Computed properties of RuRh2Zn (P4/mmm)

RuRh2Zn was modelled from RuRh2Pt (P4/mmm) by replacing Pt by Zn.

How was it computed?
The geometry is from r2SCAN (our DFT code, 500 eV cutoff) under symmetry constraints. Values from PBEsol (our DFT code) follow a separate relaxation.

Computing times, on virtual CPUs of a shared AMD EPYC server
Method | k-points | One run
r2SCAN (our DFT code) | 15×15×5 | 33 s on 1 CPU
PBEsol (our DFT code) | 15×15×5 | 31 s on 1 CPU
SCAN (VASP) | 15×15×5 | not given
mBEEF (VASP) | 15×15×5 | not given
HSE06 (our DFT code) | 12×12×4 | 56 s on 4 CPUs
HSE12s (our DFT code) | 12×12×4 | 78 s on 4 CPUs
PBEsol+DMFT (w2dynamics) | 22×22×8 | not given
One run is the wall time to compute the 4-atom cell from scratch, at fixed geometry with those k-points, plus any analysis of its bands, orbitals and charges, which differs between methods. DMFT's k-points and times are for primitive cells, which can have fewer atoms, and one run covers its bands and all the iterations of its loop.

The plasma energy is the unscreened one, from the bands' slopes on the Fermi surface, which was sampled on a fine grid of its own, and not on the k-mesh. It is not the plasmon's energy, which is shifted by transitions between bands. Among metals that have been measured, Drude fits to optical data mostly come within 10% of such values for simple and noble metals. They are up to about 40% lower for transition metals and their compounds, and lower still for strongly correlated ones. The mean over directions is a root mean square. The resistivity is only the part that phonons cause in a perfect, ordered crystal, by the Boltzmann equation with harmonic phonons and no thermal expansion. In tests, half of 74 compounds measured 1.1 to 2 times r2SCAN's value, or 1.2 to 2.1 times PBEsol's, in part from their defects. A quarter measured more, carbides often several times as much, and a few about a third less than was computed. The mean over directions is the inverse of the mean conductivity, and is near a polycrystal's value.

Where are the atoms?
The crystal is tetragonal (P4/mmm). Its primitive cell in POSCAR format:
RuRh2Zn
1.0
2.7267 0 0
0 2.7267 0
0 0 7.2667
Ru Rh Zn
1 2 1
Direct
0 0 0
0.5 0.5 0.25
0.5 0.5 0.75
0 0 0.5

What does the calculation predict?
Formation energy (eV/atom): r2SCAN gives −0.176, PBEsol gives −0.158
Volume per atom (Å³): r2SCAN gives 13.51, PBEsol gives 13.33
Resistivity from phonons at 300 K (mean over directions), in μΩ cm: r2SCAN gives 11.14, PBEsol gives 10.16
Drude plasma energy (mean over directions), in eV: r2SCAN gives 5.90, PBEsol gives 5.87

It has no band gap in r2SCAN, and the states at the Fermi level are mainly Rh d and Ru d. It has none in HSE06 or HSE12s either. Dynamical mean-field theory (PBEsol+DMFT in w2dynamics; U = 4.5 eV and J = 0.67 eV on Rh d; U = 4.7 eV and J = 0.62 eV on Ru d) describes the paramagnet at 600 K. Such results depend on U and J. The paramagnet is a Fermi liquid. It has a mass enhancement of 1.2 and no large unscreened d moment.

What is known of its stability?
At 0 K, r2SCAN finds no imaginary vibration in a supercell of 200 atoms.